Sn5GeSi2 (Cm)

Sn5GeSi2 was built from Ge3Si (R3m; itself made from Ge by substitution) by replacing 83.3% of the Ge by Sn in an ordered pattern.

Method
The DFT code relaxed the cell in PBE, with the DFT code's soft PAW datasets, plane waves to 420 eV, Gaussian smearing of 0.1 eV. A copy was also relaxed with the machine-learned potential SevenNet-l3i5.

Computing times, on virtual CPUs of a shared Intel Xeon (Granite Rapids) server
Method | k-points | One run
PBE | 9×9×5 | 4 min on 2 CPUs
SevenNet-l3i5 | n/a | under 1 s on 1 CPU
One run is the wall time to compute the 8-atom cell from scratch, at fixed geometry with those k-points, plus any analysis of its bands, orbitals and charges, which differs between methods.

The density of states is a broadened average over interpolated bands, and can be 20% or more from the value at the Fermi level itself.

Structure
The crystal is monoclinic (Cm). Its primitive cell in extended XYZ format, in Å:
8
Lattice="-2.2079 3.8241 0 -0.0008 2.5489 -7.2211 -6.6365 -3.8316 -0.0037" pbc="T T T"
Si -2.177 3.842 -2.686
Si -4.448 -0.019 -2.737
Sn -8.762 0.04 -0.058
Sn -4.513 -0.056 -0.111
Sn -2.211 1.273 -6.305
Sn -6.629 1.272 -3.618
Sn -2.212 1.272 -3.451
Ge -6.639 1.266 -6.324

Properties
Formation energy (eV/atom): PBE gives 0.107, SevenNet-l3i5 gives 0.100
Volume per atom (Å³): PBE gives 30.55, SevenNet-l3i5 gives 29.91
Bulk modulus (GPa): SevenNet-l3i5 gives 48
Density of states within 0.4 eV of E_F (states/eV per atom): PBE gives 0.08

It has no band gap in PBE.

Stability
At 0 K, SevenNet-l3i5 finds no imaginary vibration in a supercell of 16 atoms. In PBE it is unstable against its elements.